Relaxed structures: Ba2UCoO6

In Ba2UCoO6, a fraction x of the Ba atoms was replaced by Sr. Every composition used one cell of 10 atoms with 2 of these sites, and the atoms and the lattice relaxed.

Ba2UCoO6 (Fm-3m), spin-polarized, relaxed in GAM (VASP):
{"group": "Fm-3m", "cell": {"a": 8.484}, "sites": [["Ba", "8c", 0.25, 0.25, 0.25], ["Co", "4b", 0, 0, 0.5], ["O", "24e", 0, 0, 0.2477], ["U", "4a", 0, 0, 0]]}

BaSrUCoO6 (F-43m), spin-polarized, unstable to distortion according to a learned potential, relaxed in GAM (VASP):
{"group": "F-43m", "cell": {"a": 8.398}, "sites": [["Ba", "4c", 0.25, 0.25, 0.25], ["Co", "4b", 0, 0, 0.5], ["O", "24f", 0, 0, 0.2494], ["Sr", "4d", 0.25, 0.25, 0.75], ["U", "4a", 0, 0, 0]]}

BaSrUCoO6 (F-43m), spin-polarized, unstable to distortion according to a learned potential, relaxed in r2SCAN (our DFT code):
{"group": "F-43m", "cell": {"a": 8.269}, "sites": [["Ba", "4c", 0.25, 0.25, 0.25], ["Co", "4b", 0, 0, 0.5], ["O", "24f", 0, 0, 0.2517], ["Sr", "4d", 0.25, 0.25, 0.75], ["U", "4a", 0, 0, 0]]}

BaSrUCoO6 (F-43m), spin-polarized, unstable to distortion according to a learned potential, relaxed in HSE06 (our DFT code):
{"group": "F-43m", "cell": {"a": 8.269}, "sites": [["Ba", "4c", 0.25, 0.25, 0.25], ["Co", "4b", 0, 0, 0.5], ["O", "24f", 0, 0, 0.2489], ["Sr", "4d", 0.25, 0.25, 0.75], ["U", "4a", 0, 0, 0]]}

Sr2UCoO6 (Fm-3m), spin-polarized, unstable to distortion according to a learned potential, relaxed in r2SCAN (our DFT code):
{"group": "Fm-3m", "cell": {"a": 8.188}, "sites": [["Co", "4b", 0, 0, 0.5], ["O", "24e", 0, 0, 0.2531], ["Sr", "8c", 0.25, 0.25, 0.25], ["U", "4a", 0, 0, 0]]}

Sr2UCoO6 (Fm-3m), spin-polarized, unstable to distortion according to a learned potential, relaxed in HSE06 (our DFT code):
{"group": "Fm-3m", "cell": {"a": 8.19}, "sites": [["Co", "4b", 0, 0, 0.5], ["O", "24e", 0, 0, 0.2504], ["Sr", "8c", 0.25, 0.25, 0.25], ["U", "4a", 0, 0, 0]]}
